Relaxed structures: La2AsN

The As and N atoms of La2AsN were arranged in different patterns on the sites that they share. All patterns used one cell of 16 atoms with 8 of these sites, and the atoms and the lattice relaxed.

La2AsN (Imma), unstable to distortion according to a learned potential, relaxed in PBEsol (GPAW):
{"group": "Imma", "cell": {"a": 8.031, "b": 11.418, "c": 8.13}, "sites": [["As", "4b", 0, 0, 0.5], ["As", "4c", 0.25, 0.25, 0.25], ["La", "4e", 0, 0.25, 0.5275], ["La", "4e", 0, 0.25, 0.9782], ["La", "8g", 0.25, 0.0121, 0.75], ["N", "4a", 0, 0, 0], ["N", "4d", 0.25, 0.25, 0.75]]}

La2AsN (R-3m), relaxed in r2SCAN (VASP):
{"group": "R-3m", "cell": {"a": 4.024, "c": 20.199}, "sites": [["As", "3a", 0, 0, 0], ["La", "6c", 0, 0, 0.2384], ["N", "3b", 0, 0, 0.5]]}

La2AsN (R-3m), relaxed in PBEsol (GPAW):
{"group": "R-3m", "cell": {"a": 3.967, "c": 20.067}, "sites": [["As", "3a", 0, 0, 0], ["La", "6c", 0, 0, 0.2379], ["N", "3b", 0, 0, 0.5]]}

La2AsN (Fd-3m), unstable to distortion according to a learned potential, relaxed in PBEsol (GPAW):
{"group": "Fd-3m", "origin": 2, "cell": {"a": 11.34}, "sites": [["As", "16c", 0, 0, 0], ["La", "32e", 0.0122, 0.0122, 0.7378], ["N", "16d", 0, 0, 0.5]]}
